Relaxed structures: AlAs

Films of AlAs with (10-10) faces were cut to different thicknesses. Each has the bulk's composition, and bare surfaces. The in-plane lattice was held at the bulk's, and all atoms relaxed.

The (10-10) surface of AlAs (P63mc), 7.0 Å film, relaxed in r2SCAN (VASP):
8
Lattice="4.0053 0 0 0 6.5864 0 0 0 17.6722" pbc="T T F"
As 2.003 5.782 6.288
Al 2.003 3.564 7.079
Al 0 6.407 7.56
As 0 2.347 7.693
As 0 5.64 9.98
Al 0 3.114 10.112
Al 2.003 0.271 10.593
As 2.003 2.489 11.384

The (10-10) surface of AlAs (P63mc), 10.5 Å film, relaxed in r2SCAN (VASP):
12
Lattice="4.0053 0 0 0 6.5864 0 0 0 21.1764" pbc="T T F"
As 2.003 5.825 6.309
Al 2.003 3.611 7.085
Al 0 6.432 7.596
As 0 2.373 7.691
Al 0 3.216 10.049
As 0 5.692 9.975
Al 2.003 6.51 11.127
As 2.003 2.399 11.201
As 2.003 5.666 13.485
Al 2.003 3.139 13.58
Al 0 0.318 14.091
As 0 2.532 14.867

The (10-10) surface of AlAs (P63mc), 14.0 Å film, relaxed in r2SCAN (VASP):
16
Lattice="4.0053 0 0 0 6.5864 0 0 0 24.6806" pbc="T T F"
As 2.003 5.845 6.328
Al 2.003 3.63 7.099
Al 0 6.446 7.619
As 0 2.39 7.706
As 0 5.716 9.999
Al 0 3.248 10.057
As 2.003 2.404 11.196
Al 2.003 6.52 11.164
Al 2.003 3.226 13.517
As 2.003 5.698 13.484
Al 0 6.541 14.624
As 0 2.423 14.681
As 0 5.683 16.974
Al 0 3.153 17.061
Al 2.003 0.337 17.581
As 2.003 2.551 18.353
